Relaxed structures: Y2Zr2O7

Films of Y2Zr2O7 with (010) faces were cut to different thicknesses. Each has the bulk's composition, and bare surfaces. Indices refer to the conventional cell of the ordered crystal (C2/m). The in-plane lattice was held at the bulk's, and all atoms relaxed.

Y2Zr2O7 (C2/m), relaxed in r2SCAN+D3(BJ)-ATM:
{"group": "C2/m", "cell": {"a": 6.947, "b": 9.372, "c": 5.55, "beta": 99.55}, "sites": [["O", "2c", 0, 0, 0.5], ["O", "4i", 0.0577, 0.5, 0.2675], ["O", "8j", 0.2338, 0.1753, 0.2029], ["Y", "4g", 0, 0.3078, 0], ["Zr", "4i", 0.2424, 0.5, 0.5971]]}

The (010) surface of Y2Zr2O7 (C2/m), 4.7 Å film, relaxed in HSE06:
11
Lattice="5.5613 -0.0179 0 -1.1959 6.7836 0 0 0 16.5902" pbc="T T F"
O 4.177 1.592 6.648
O 0.188 5.174 6.648
Y 0 0 6.676
O 1.367 0.565 8.295
Zr 3.15 1.704 8.295
O 2.183 3.383 8.295
Zr 1.215 5.062 8.295
O 2.998 6.2 8.295
Y 0 0 9.915
O 4.177 1.592 9.942
O 0.188 5.174 9.942

The (010) surface of Y2Zr2O7 (C2/m), 4.7 Å film, relaxed in PBEsol:
11
Lattice="5.5387 0 0 -1.169 6.8033 0 0 0 16.5902" pbc="T T F"
O 4.165 1.616 6.645
O 0.204 5.187 6.645
Y 0 0 6.68
O 1.354 0.568 8.295
Zr 3.136 1.71 8.295
O 2.185 3.402 8.295
Zr 1.234 5.093 8.295
O 3.016 6.235 8.295
Y 0 0 9.911
O 4.165 1.616 9.945
O 0.204 5.187 9.945

The (010) surface of Y2Zr2O7 (C2/m), 4.7 Å film, relaxed in r2SCAN:
11
Lattice="5.5638 -0.0043 0 -1.1796 6.8397 0 0 0 16.5902" pbc="T T F"
O 4.178 1.615 6.641
O 0.207 5.221 6.641
Y 0 0 6.668
O 1.362 0.574 8.295
Zr 3.146 1.723 8.295
O 2.192 3.418 8.295
Zr 1.238 5.112 8.295
O 3.022 6.261 8.295
Y 0 0 9.922
O 4.178 1.615 9.949
O 0.207 5.221 9.949

The (010) surface of Y2Zr2O7 (C2/m), 4.7 Å film, relaxed in r2SCAN+D3(BJ)-ATM:
11
Lattice="5.5495 0.008 0 -1.1616 6.8492 0 0 0 16.5902" pbc="T T F"
O 4.164 1.625 6.639
O 0.224 5.232 6.639
Y 0 0 6.666
O 1.357 0.578 8.295
Zr 3.136 1.73 8.295
O 2.194 3.429 8.295
Zr 1.252 5.127 8.295
O 3.031 6.279 8.295
Y 0 0 9.924
O 4.164 1.625 9.951
O 0.224 5.232 9.951

The (010) surface of Y2Zr2O7 (C2/m), 9.4 Å film, relaxed in HSE06:
22
Lattice="5.5613 -0.0179 0 -1.1959 6.7836 0 0 0 21.2861" pbc="T T F"
O 4.14 1.555 6.515
O 0.225 5.211 6.515
Y 0 0 6.714
Zr 3.117 1.677 8.14
O 2.183 3.383 8.07
Zr 1.249 5.089 8.14
O 1.418 0.482 8.293
O 2.948 6.284 8.293
O 4.222 1.838 9.779
O 0.143 4.928 9.779
Y 0 0 10.139
Y -0.598 3.392 11.148
O 0.741 1.536 11.507
O 3.624 5.23 11.507
O 3.546 2.892 12.993
O 0.82 3.873 12.993
Zr 1.847 1.697 13.146
Zr 2.519 5.069 13.146
O 2.781 -0.009 13.216
Y -0.598 3.392 14.572
O 0.823 1.819 14.771
O 3.542 4.947 14.771

The (010) surface of Y2Zr2O7 (C2/m), 9.4 Å film, relaxed in PBEsol:
22
Lattice="5.5387 0 0 -1.169 6.8033 0 0 0 21.2861" pbc="T T F"
O 4.121 1.573 6.529
O 0.249 5.23 6.529
Y 0 0 6.739
O 2.185 3.402 8.094
Zr 3.099 1.682 8.161
Zr 1.271 5.121 8.161
O 1.401 0.486 8.316
O 2.969 6.318 8.316
O 4.209 1.85 9.796
O 0.161 4.953 9.796
Y 0 0 10.152
Y -0.585 3.402 11.134
O 0.745 1.552 11.49
O 3.624 5.252 11.49
O 3.553 2.916 12.971
O 0.817 3.887 12.971
Zr 1.855 1.72 13.125
Zr 2.514 5.084 13.125
O 2.769 0 13.192
Y -0.585 3.402 14.547
O 0.833 1.829 14.757
O 3.537 4.975 14.757

The (010) surface of Y2Zr2O7 (C2/m), 9.4 Å film, relaxed in r2SCAN:
22
Lattice="5.5638 -0.0043 0 -1.1796 6.8397 0 0 0 21.2861" pbc="T T F"
O 4.135 1.576 6.516
O 0.249 5.259 6.516
Y 0 0 6.712
O 2.192 3.418 8.088
Zr 3.109 1.694 8.151
Zr 1.275 5.141 8.151
O 1.409 0.491 8.301
O 2.975 6.345 8.301
O 4.22 1.856 9.792
O 0.164 4.98 9.792
Y 0 0 10.148
Y -0.59 3.42 11.138
O 0.754 1.56 11.494
O 3.631 5.276 11.494
O 3.565 2.925 12.985
O 0.82 3.91 12.985
Zr 1.865 1.721 13.135
Zr 2.519 5.114 13.135
O 2.782 -0.002 13.198
Y -0.59 3.42 14.574
O 0.839 1.84 14.77
O 3.545 4.996 14.77

The (010) surface of Y2Zr2O7 (C2/m), 9.4 Å film, relaxed in r2SCAN+D3(BJ)-ATM:
22
Lattice="5.5495 0.008 0 -1.1616 6.8492 0 0 0 21.2861" pbc="T T F"
O 4.121 1.587 6.526
O 0.267 5.27 6.526
Y 0 0 6.72
O 2.194 3.429 8.111
Zr 3.097 1.7 8.164
Zr 1.291 5.157 8.164
O 1.403 0.494 8.31
O 2.985 6.363 8.31
O 4.207 1.863 9.803
O 0.181 4.995 9.803
Y 0 0 10.157
Y -0.581 3.425 11.129
O 0.762 1.57 11.483
O 3.626 5.287 11.483
O 3.566 2.939 12.976
O 0.822 3.919 12.976
Zr 1.871 1.732 13.123
Zr 2.517 5.125 13.123
O 2.775 0.004 13.175
Y -0.581 3.425 14.566
O 0.848 1.845 14.76
O 3.54 5.012 14.76

The (010) surface of Y2Zr2O7 (C2/m), 14.1 Å film, relaxed in HSE06:
33
Lattice="5.5613 -0.0179 0 -1.1959 6.7836 0 0 0 25.9819" pbc="T T F"
O 4.152 1.569 6.5
O 0.214 5.197 6.5
Y 0 0 6.667
O 2.183 3.383 8.028
Zr 3.116 1.68 8.12
Zr 1.249 5.085 8.12
O 1.416 0.478 8.247
O 2.95 6.288 8.247
O 4.194 1.836 9.781
O 0.171 4.929 9.781
Y 0 0 10.069
Y -0.598 3.392 11.156
O 0.807 1.565 11.366
O 3.559 5.201 11.366
O 2.781 -0.009 12.991
Zr 1.897 1.732 12.991
O 3.527 2.976 12.991
O 0.838 3.79 12.991
Zr 2.469 5.034 12.991
O 0.807 1.565 14.616
O 3.559 5.201 14.616
Y -0.598 3.392 14.826
Y 0 0 15.912
O 4.194 1.836 16.2
O 0.171 4.929 16.2
O 1.416 0.478 17.734
O 2.95 6.288 17.734
Zr 3.116 1.68 17.862
Zr 1.249 5.085 17.862
O 2.183 3.383 17.954
Y 0 0 19.315
O 4.152 1.569 19.482
O 0.214 5.197 19.482

The (010) surface of Y2Zr2O7 (C2/m), 14.1 Å film, relaxed in PBEsol:
33
Lattice="5.5387 0 0 -1.169 6.8033 0 0 0 25.9819" pbc="T T F"
O 4.134 1.59 6.543
O 0.236 5.214 6.543
Y 0 0 6.717
O 2.185 3.402 8.082
Zr 3.098 1.685 8.169
Zr 1.272 5.118 8.169
O 1.399 0.482 8.295
O 2.97 6.321 8.295
O 4.178 1.845 9.83
O 0.192 4.958 9.83
Y 0 0 10.109
Y -0.585 3.402 11.167
O 0.821 1.583 11.364
O 3.548 5.221 11.364
O 2.769 0 12.991
Zr 1.911 1.756 12.991
O 3.538 3.003 12.991
O 0.831 3.801 12.991
Zr 2.459 5.047 12.991
O 0.821 1.583 14.618
O 3.548 5.221 14.618
Y -0.585 3.402 14.814
Y 0 0 15.872
O 4.178 1.845 16.152
O 0.192 4.958 16.152
O 1.399 0.482 17.687
O 2.97 6.321 17.687
Zr 3.098 1.685 17.813
Zr 1.272 5.118 17.813
O 2.185 3.402 17.9
Y 0 0 19.265
O 4.134 1.59 19.438
O 0.236 5.214 19.438

The (010) surface of Y2Zr2O7 (C2/m), 14.1 Å film, relaxed in r2SCAN:
33
Lattice="5.5638 -0.0043 0 -1.1796 6.8397 0 0 0 25.9819" pbc="T T F"
O 4.148 1.592 6.518
O 0.237 5.243 6.518
Y 0 0 6.68
Zr 3.108 1.697 8.148
O 2.192 3.418 8.064
Zr 1.277 5.138 8.148
O 1.408 0.487 8.269
O 2.977 6.348 8.269
O 4.189 1.85 9.814
O 0.195 4.985 9.814
Y 0 0 10.095
Y -0.59 3.42 11.158
O 0.826 1.59 11.36
O 3.558 5.245 11.36
O 2.782 -0.002 12.991
Zr 1.921 1.758 12.991
O 3.548 3.012 12.991
O 0.836 3.823 12.991
Zr 2.463 5.078 12.991
O 0.826 1.59 14.622
O 3.558 5.245 14.622
Y -0.59 3.42 14.824
Y 0 0 15.887
O 4.189 1.85 16.168
O 0.195 4.985 16.168
O 1.408 0.487 17.713
O 2.977 6.348 17.713
Zr 3.108 1.697 17.834
Zr 1.277 5.138 17.834
O 2.192 3.418 17.918
Y 0 0 19.302
O 4.148 1.592 19.464
O 0.237 5.243 19.464

The (010) surface of Y2Zr2O7 (C2/m), 14.1 Å film, relaxed in r2SCAN+D3(BJ)-ATM:
33
Lattice="5.5495 0.008 0 -1.1616 6.8492 0 0 0 25.9819" pbc="T T F"
O 4.134 1.604 6.546
O 0.254 5.254 6.546
Y 0 0 6.703
O 2.194 3.429 8.105
Zr 3.096 1.703 8.177
Zr 1.292 5.154 8.177
O 1.401 0.491 8.294
O 2.987 6.367 8.294
O 4.175 1.855 9.843
O 0.213 5.002 9.843
Y 0 0 10.121
Y -0.581 3.425 11.163
O 0.836 1.6 11.362
O 3.552 5.257 11.362
O 2.775 0.004 12.991
Zr 1.93 1.77 12.991
O 3.551 3.027 12.991
O 0.837 3.83 12.991
Zr 2.458 5.088 12.991
O 0.836 1.6 14.62
O 3.552 5.257 14.62
Y -0.581 3.425 14.819
Y 0 0 15.861
O 4.175 1.855 16.139
O 0.213 5.002 16.139
O 1.401 0.491 17.688
O 2.987 6.367 17.688
Zr 3.096 1.703 17.805
Zr 1.292 5.154 17.805
O 2.194 3.429 17.877
Y 0 0 19.279
O 4.134 1.604 19.436
O 0.254 5.254 19.436
